Relaxed structures: Si

A uniaxial stress strained pure Si along [001]. Positive strain is tensile. The atoms and the rest of the lattice relaxed, so that the only stress is the imposed one.

Si (Cmcm), relaxed in MS0 (VASP):
{"group": "Cmcm", "cell": {"a": 3.832, "b": 10.682, "c": 12.694}, "sites": [["Si", "8f", 0, 0.0283, 0.5905], ["Si", "8f", 0, 0.2426, 0.5546], ["Si", "8f", 0, 0.4286, 0.6573]]}

Si (Cmcm), -0.8% uniaxial strain along [001], relaxed in HSE06 (VASP):
{"group": "Cmcm", "cell": {"a": 3.828, "b": 10.696, "c": 12.569}, "sites": [["Si", "8f", 0, 0.0287, 0.5909], ["Si", "8f", 0, 0.2426, 0.5549], ["Si", "8f", 0, 0.4287, 0.657]]}

Si (Cmcm), -0.8% uniaxial strain along [001], relaxed in PBEsol (GPAW):
{"group": "Cmcm", "cell": {"a": 3.836, "b": 10.725, "c": 12.568}, "sites": [["Si", "8f", 0, 0.0291, 0.5911], ["Si", "8f", 0, 0.2429, 0.555], ["Si", "8f", 0, 0.4289, 0.6569]]}

Si (Cmcm), -0.8% uniaxial strain along [001], relaxed in r2SCAN (VASP):
{"group": "Cmcm", "cell": {"a": 3.835, "b": 10.722, "c": 12.573}, "sites": [["Si", "8f", 0, 0.0289, 0.591], ["Si", "8f", 0, 0.2426, 0.5551], ["Si", "8f", 0, 0.4289, 0.657]]}

Si (Cmcm), -0.8% uniaxial strain along [001], relaxed in MS0 (VASP):
{"group": "Cmcm", "cell": {"a": 3.838, "b": 10.696, "c": 12.593}, "sites": [["Si", "8f", 0, 0.0286, 0.5909], ["Si", "8f", 0, 0.2426, 0.5548], ["Si", "8f", 0, 0.4288, 0.6571]]}

Si (Cmcm), +0.8% uniaxial strain along [001], relaxed in HSE06 (VASP):
{"group": "Cmcm", "cell": {"a": 3.817, "b": 10.666, "c": 12.772}, "sites": [["Si", "8f", 0, 0.0283, 0.5901], ["Si", "8f", 0, 0.2428, 0.5546], ["Si", "8f", 0, 0.4284, 0.6575]]}

Si (Cmcm), +0.8% uniaxial strain along [001], relaxed in PBEsol (GPAW):
{"group": "Cmcm", "cell": {"a": 3.824, "b": 10.693, "c": 12.77}, "sites": [["Si", "8f", 0, 0.0286, 0.5902], ["Si", "8f", 0, 0.2431, 0.5547], ["Si", "8f", 0, 0.4286, 0.6575]]}

Si (Cmcm), +0.8% uniaxial strain along [001], relaxed in r2SCAN (VASP):
{"group": "Cmcm", "cell": {"a": 3.824, "b": 10.692, "c": 12.776}, "sites": [["Si", "8f", 0, 0.0285, 0.5902], ["Si", "8f", 0, 0.2427, 0.5547], ["Si", "8f", 0, 0.4286, 0.6575]]}

Si (Cmcm), +0.8% uniaxial strain along [001], relaxed in MS0 (VASP):
{"group": "Cmcm", "cell": {"a": 3.827, "b": 10.667, "c": 12.796}, "sites": [["Si", "8f", 0, 0.0281, 0.5901], ["Si", "8f", 0, 0.2427, 0.5544], ["Si", "8f", 0, 0.4285, 0.6575]]}

Si (Cmcm), +1.6% uniaxial strain along [001], relaxed in HSE06 (VASP):
{"group": "Cmcm", "cell": {"a": 3.812, "b": 10.65, "c": 12.873}, "sites": [["Si", "8f", 0, 0.0281, 0.5897], ["Si", "8f", 0, 0.2428, 0.5544], ["Si", "8f", 0, 0.4283, 0.6577]]}

Si (Cmcm), +1.6% uniaxial strain along [001], relaxed in PBEsol (GPAW):
{"group": "Cmcm", "cell": {"a": 3.818, "b": 10.676, "c": 12.872}, "sites": [["Si", "8f", 0, 0.0283, 0.5898], ["Si", "8f", 0, 0.2432, 0.5545], ["Si", "8f", 0, 0.4285, 0.6577]]}

Si (Cmcm), +1.6% uniaxial strain along [001], relaxed in r2SCAN (VASP):
{"group": "Cmcm", "cell": {"a": 3.819, "b": 10.677, "c": 12.877}, "sites": [["Si", "8f", 0, 0.0282, 0.5899], ["Si", "8f", 0, 0.2428, 0.5545], ["Si", "8f", 0, 0.4284, 0.6577]]}

Si (Cmcm), +1.6% uniaxial strain along [001], relaxed in MS0 (VASP):
{"group": "Cmcm", "cell": {"a": 3.823, "b": 10.653, "c": 12.898}, "sites": [["Si", "8f", 0, 0.0279, 0.5897], ["Si", "8f", 0, 0.2427, 0.5543], ["Si", "8f", 0, 0.4283, 0.6577]]}

Si (Cmcm), +1.6% uniaxial strain along [001], other dimensions held, relaxed in HSE06 (VASP):
{"group": "Cmcm", "cell": {"a": 3.822, "b": 10.681, "c": 12.873}, "sites": [["Si", "8f", 0, 0.0281, 0.5897], ["Si", "8f", 0, 0.2428, 0.5544], ["Si", "8f", 0, 0.4283, 0.6576]]}

Si (Cmcm), +1.6% uniaxial strain along [001], other dimensions held, relaxed in PBEsol (GPAW):
{"group": "Cmcm", "cell": {"a": 3.83, "b": 10.709, "c": 12.872}, "sites": [["Si", "8f", 0, 0.0284, 0.5898], ["Si", "8f", 0, 0.2431, 0.5545], ["Si", "8f", 0, 0.4286, 0.6576]]}

Si (Cmcm), +1.6% uniaxial strain along [001], other dimensions held, relaxed in r2SCAN (VASP):
{"group": "Cmcm", "cell": {"a": 3.829, "b": 10.707, "c": 12.877}, "sites": [["Si", "8f", 0, 0.0283, 0.5899], ["Si", "8f", 0, 0.2427, 0.5545], ["Si", "8f", 0, 0.4285, 0.6576]]}

Si (Cmcm), +1.6% uniaxial strain along [001], other dimensions held, relaxed in MS0 (VASP):
{"group": "Cmcm", "cell": {"a": 3.833, "b": 10.682, "c": 12.898}, "sites": [["Si", "8f", 0, 0.0279, 0.5897], ["Si", "8f", 0, 0.2426, 0.5542], ["Si", "8f", 0, 0.4284, 0.6576]]}
